Relaxed structures: Ag2In2GeSe6

One point defect at a time was put into Ag2In2GeSe6: Ge vacancy; Ag vacancy (site 1 of 2). The perfect cell has 44 atoms. Its lattice was held, and the atoms relaxed.

A neutral Ge vacancy in Ag2In2GeSe6 (Cc), 44-atom cell, relaxed in r2SCAN:
43
Lattice="0 -7.6102 0 -2.1484 3.8051 -12.0764 12.8519 0 -0.0042" pbc="T T T"
In 2.236 -3.311 -11.99
In 8.732 0.242 -11.862
Se 0.216 -1.742 -11.407
Se 8.94 -2.025 -10.602
Se 2.4 2.133 -10.541
Ag 6.214 -2.478 -10.249
Ag -0.213 1.694 -10.078
Se 7.112 1.559 -10.019
Ge 0.347 -1.947 -9.073
Se 5.753 -0.064 -8.876
Se 9.024 1.772 -8.685
Se 2.596 -1.899 -8.488
Se -0.934 -3.793 -8.397
In 9.748 -0.837 -8.398
In 3.397 -4.447 -8.27
Se -0.634 -0.061 -8.054
Se 5.803 -3.705 -8.003
Ag 8.056 -4.407 -6.542
In 6.502 -0.432 -6.273
Se 2.262 -5.622 -6.184
Se 8.75 -1.806 -6.19
In 0.019 -4.252 -5.97
Ag 2.192 -0.713 -6.022
Se 10.625 -5.467 -5.364
Se 4.541 -1.943 -5.398
Se 6.596 -5.893 -4.73
Se 0.245 -2.014 -4.586
Ag 3.999 -5.447 -4.165
Ag 10.47 -1.56 -4.121
Ge 4.58 -1.688 -3.069
Ge 10.885 -5.49 -3.033
Se 0.317 -5.651 -2.516
In 7.42 0.693 -2.457
In 1.031 -3.1 -2.324
Se 3.318 0.121 -2.302
Se 3.6 -3.659 -2.183
Se 6.773 -1.85 -2.249
Se 9.741 -3.632 -2.138
Se 9.964 0.15 -2.117
Se 6.655 -5.802 -0.181
Ag 0.175 -6.965 -0.077
Ag 5.739 -3.344 -0.121
Se 0.189 -2.046 -0.07

A neutral Ge vacancy in Ag2In2GeSe6 (Cc), 44-atom cell, relaxed in PBEsol:
43
Lattice="0 -7.4979 0 -2.0659 3.749 -11.8434 12.6497 0 -0.0559" pbc="T T T"
In 2.226 -3.238 -11.752
In 8.577 0.312 -11.695
Se 0.201 -1.645 -11.255
Se 8.811 -2.004 -10.506
Se 2.344 2.051 -10.365
Ag 6.21 -2.374 -9.992
Se 6.958 1.613 -9.875
Ag -0.213 1.697 -9.814
Ge 0.385 -1.882 -8.924
Se 5.58 -0.027 -8.761
Se 8.934 1.761 -8.607
Se 2.662 -1.903 -8.398
Se -0.956 -3.706 -8.263
In 9.651 -0.857 -8.292
In 3.41 -4.472 -8.123
Se 5.811 -3.671 -7.815
Se -0.555 -0.014 -7.817
Ag 8.081 -4.396 -6.432
In 6.42 -0.413 -6.198
Se 8.651 -1.813 -6.08
Ag 2.215 -0.778 -5.969
Se 2.273 1.882 -6.032
In 0.038 -4.216 -5.858
Se 10.441 -5.481 -5.391
Se 4.51 -1.996 -5.36
Se 6.488 -5.754 -4.677
Se 0.249 -1.942 -4.545
Ag 3.949 -5.432 -4.015
Ag 10.32 -1.58 -4.025
Ge 10.728 -5.42 -3.052
Ge 4.536 -1.678 -3.033
Se 0.384 -5.555 -2.558
In 7.335 0.724 -2.412
In 1.052 -2.995 -2.275
Se 3.193 0.093 -2.279
Se 9.525 -3.561 -2.229
Se 6.728 -1.823 -2.186
Se 3.594 -3.651 -2.102
Se 9.863 0.123 -2.054
Ag 0.143 -6.809 -0.166
Ag 5.66 -3.277 -0.153
Se 6.571 -5.688 -0.127
Se 0.188 -1.948 -0.036

A neutral Ag vacancy (site 1 of 2) in Ag2In2GeSe6 (Cc), 44-atom cell, relaxed in r2SCAN:
43
Lattice="0 -7.6102 0 -2.1484 3.8051 -12.0764 12.8519 0 -0.0042" pbc="T T T"
Ag 10.702 -3.098 -12.07
In 2.291 -3.335 -11.989
In 8.609 0.535 -11.995
Se 6.453 1.867 -11.452
Se 0.172 -1.848 -11.413
Se 8.78 -1.744 -10.668
Se 2.406 2.057 -10.627
Ag 6.071 -2.197 -10.22
Ag -0.171 1.723 -10.073
Ge 0.273 -2.003 -9.087
Ge 6.681 1.762 -9.149
Se 8.941 1.859 -8.525
In 3.157 -4.49 -8.389
Se 2.516 -1.914 -8.447
In 9.59 -0.707 -8.398
Se 5.535 -0.125 -8.359
Se -0.963 -3.848 -8.344
Se 5.724 -3.922 -8.167
Se -0.716 -0.088 -8.141
Se 8.785 -1.852 -6.172
Se 2.349 -5.605 -6.138
Ag 8.549 -4.535 -6.076
Ag 2.185 -0.667 -6.006
In 0.086 -4.285 -5.949
In 6.524 -0.529 -5.933
Se 10.876 -5.801 -5.369
Se 4.441 -2.023 -5.349
Se 6.691 -5.884 -4.604
Se 0.265 -2.043 -4.585
Ag 10.476 -1.608 -4.071
Ag 4.076 -5.456 -4.015
Ge 11.008 -5.584 -3.042
Ge 4.626 -1.801 -3.014
Se 0.418 -5.656 -2.451
Se 6.882 -1.873 -2.497
Se 9.808 -3.706 -2.363
In 1.07 -3.087 -2.303
Se 3.378 0.058 -2.329
In 7.463 0.663 -2.295
Se 10.043 0.123 -2.053
Se 3.609 -3.695 -2.042
Se 6.575 -5.69 -0.215
Se 0.196 -1.975 -0.091

A neutral Ag vacancy (site 1 of 2) in Ag2In2GeSe6 (Cc), 44-atom cell, relaxed in PBEsol:
43
Lattice="0 -7.4979 0 -2.0659 3.749 -11.8434 12.6497 0 -0.0559" pbc="T T T"
In 2.266 -3.282 -11.753
In 8.477 0.541 -11.803
Se 0.116 -1.81 -11.274
Se 6.239 1.773 -11.345
Se 8.656 -1.762 -10.527
Se 2.382 1.972 -10.443
Ag 6.027 -2.111 -9.943
Ag -0.139 1.749 -9.803
Ge 6.589 1.711 -9.045
Ge 0.304 -1.954 -8.945
Se 8.89 1.85 -8.542
Se 2.58 -1.866 -8.399
In 9.508 -0.714 -8.277
In 3.156 -4.449 -8.214
Se -0.978 -3.769 -8.184
Se 5.494 -0.159 -8.135
Se 5.718 -3.857 -7.971
Se -0.61 -0.045 -7.908
Ag 8.408 -4.514 -6.13
Se 8.75 -1.887 -6.062
Se 2.362 -5.56 -5.965
Ag 2.115 -0.683 -6.004
In 0.094 -4.242 -5.804
In 6.493 -0.603 -5.662
Se 10.664 -5.777 -5.383
Se 4.299 -2.057 -5.325
Se 6.609 -5.71 -4.559
Se 0.276 -1.969 -4.499
Ag 10.348 -1.621 -3.96
Ag 4.06 -5.348 -3.891
Ge 10.855 -5.525 -3.057
Ge 4.567 -1.792 -2.999
Se 6.898 -1.732 -2.747
Se 0.497 -5.565 -2.497
Se 9.579 -3.681 -2.392
Se 3.299 0.066 -2.334
In 7.412 -6.7 -2.234
In 1.122 -2.998 -2.224
Se 9.952 0.086 -1.962
Se 3.647 -3.661 -1.887
Ag 12.559 -6.791 -0.16
Se 6.463 -5.555 -0.132
Se 0.191 -1.914 -0.027
